CaRu2Ga3 (Cmcm)

The starting structure is a calculated one from the Open Quantum Materials Database.

Structure relaxed by r2SCAN in our DFT code. Also run on that structure: the hybrid HSE06 (our DFT code). Relaxed separately: PBEsol (our DFT code) and the machine-learned potential PET-OMAD-S.

Computing times, on virtual CPUs of a shared AMD EPYC server
Method | k-points | One run
r2SCAN (our DFT code) | 5×5×6 | 92 s on 1 CPU
r2SCAN (VASP) | 5×5×6 | not given
PBEsol (our DFT code) | 5×5×6 | 47 s on 1 CPU
mTASK (VASP) | 5×5×6 | not given
r2SCAN+SOC (our DFT code) | 5×5×6 | 86 s on 2 CPUs
HSE06 (our DFT code) | 5×5×6 | 53 s on 8 CPUs
PET-OMAD-S | n/a | under 1 s on 1 CPU
PBEsol+DMFT (w2dynamics) | 6×6×6 | not given
One run is the wall time to compute the 12-atom cell from scratch, at fixed geometry with those k-points, plus any analysis of its bands, orbitals and charges, which differs between methods. DMFT's k-points and times are for primitive cells, which can have fewer atoms, and one run covers its bands and all the iterations of its loop.

HSE06 tends to make a metal's bands too wide and its moments too large, so a GGA is often nearer to measurement. The density of states is a broadened average over interpolated bands, and can be 20% or more from the value at the Fermi level itself.

Method | Formation energy (eV/atom) | Volume per atom (Å³) | Density of states within 0.4 eV of E_F (states/eV per atom) | Highest phonon at Γ (cm⁻¹)
r2SCAN | −0.428 | 18.05 | 0.54 | n/a
HSE06 | n/a | n/a | 0.42 | n/a
PBEsol | −0.378 | 17.75 | 0.58 | 322
PET-OMAD-S | −0.386 | 17.74 | n/a | 314

It has no band gap in r2SCAN, and the states at the Fermi level are mainly Ru d. It has none in HSE06 either. Dynamical mean-field theory (PBEsol+DMFT in w2dynamics; U = 4.7 eV and J = 0.62 eV on Ru d) describes the paramagnet at 600 K. Such results depend on U and J. The paramagnet is a Fermi liquid. It has a mass enhancement of 1.1 and no large unscreened d moment.

At 0 K, PBEsol finds it unstable against strain.

The crystal is orthorhombic, Cmcm (No. 63), with a = 9.627 Å, b = 7.763 Å, c = 5.795 Å. Its sites are Ca 4c (0, 0.148, 1/4); Ga 4c (0, 0.535, 1/4), 8g (0.306, 0.273, 1/4); Ru 8e (0.292, 0, 0).